Tetragonal AgLiHgSiTe4 from first principles

AgLiHgSiTe4 was derived from AgCuHgSiSe4 (I-4) by replacing Cu by Li, then replacing Se by Te.

How was it computed?
Our DFT code relaxed the cell in HSE06, with our DFT code's soft PAW datasets, plane waves to 420 eV, Gaussian smearing of 0.02 eV. A copy was also relaxed with r2SCAN (our DFT code) and Hartree-Fock+SOC (our DFT code).

Computing times, on virtual CPUs of a shared AMD EPYC server
Method | k-points | One run
HSE06 (our DFT code) | 6×6×6 | 63 s on 8 CPUs
r2SCAN (our DFT code) | 6×6×6 | 2 min on 1 CPU
mBJ (VASP) | 6×6×6 | not given
mTASK (VASP) | 6×6×6 | not given
Hartree-Fock+SOC (our DFT code) | 3×3×3 | 3.9 min on 8 CPUs
One run is the wall time to compute the 8-atom cell from scratch, at fixed geometry with those k-points, plus any analysis of its bands, orbitals and charges, which differs between methods. Semilocal runs correct the energies, forces and stresses of Hartree-Fock+SOC (our DFT code) for a coarse k-mesh, and a single run's time leaves them out.

Hartree-Fock is exact exchange with no correlation, and so no screening. Hartree-Fock typically makes a semiconductor's gap 5.9 eV too wide.

What does the calculation predict?
Property | Method and value
Band gap (eV) | HSE06 gives 1.23, r2SCAN gives 0.77, Hartree-Fock+SOC gives 6.11
Formation energy (eV/atom) | HSE06 gives −0.383, r2SCAN gives −0.340
Volume per atom (Å³) | HSE06 gives 30.99, r2SCAN gives 31.04, Hartree-Fock+SOC gives 34.26
Bulk modulus (GPa) | Hartree-Fock+SOC gives 29
Harmonic-mean electron mass (m_e) | r2SCAN gives 0.122
Shear modulus (GPa) | Hartree-Fock+SOC gives 15

In HSE06 the gap is direct. Local-orbital PBEsol+D3(BJ) in the program SIESTA disagrees on the formation energy, giving −0.145 eV/atom.

What is known of its stability?
At 0 K, HSE06 finds no imaginary vibration at the zone centre.

Where are the atoms?
The crystal is tetragonal (I-4). Its primitive cell in POSCAR format:
AgLiHgSiTe4
1.0
-3.12 3.12 6.3664
3.12 -3.12 6.3664
3.12 3.12 -6.3664
Si Li Te Ag Hg
1 1 4 1 1
Direct
0.75 0.25 0.5
0.5 0.5 0
0.4075 0.8976 0.0481
0.1024 0.1506 0.5099
0.8494 0.3594 0.9519
0.6406 0.5925 0.4901
0 0 0
0.25 0.75 0.5

Li has 4 Te at 2.72 Å; Si has 4 Te at 2.52 Å; Ag has 4 Te at 2.79 Å.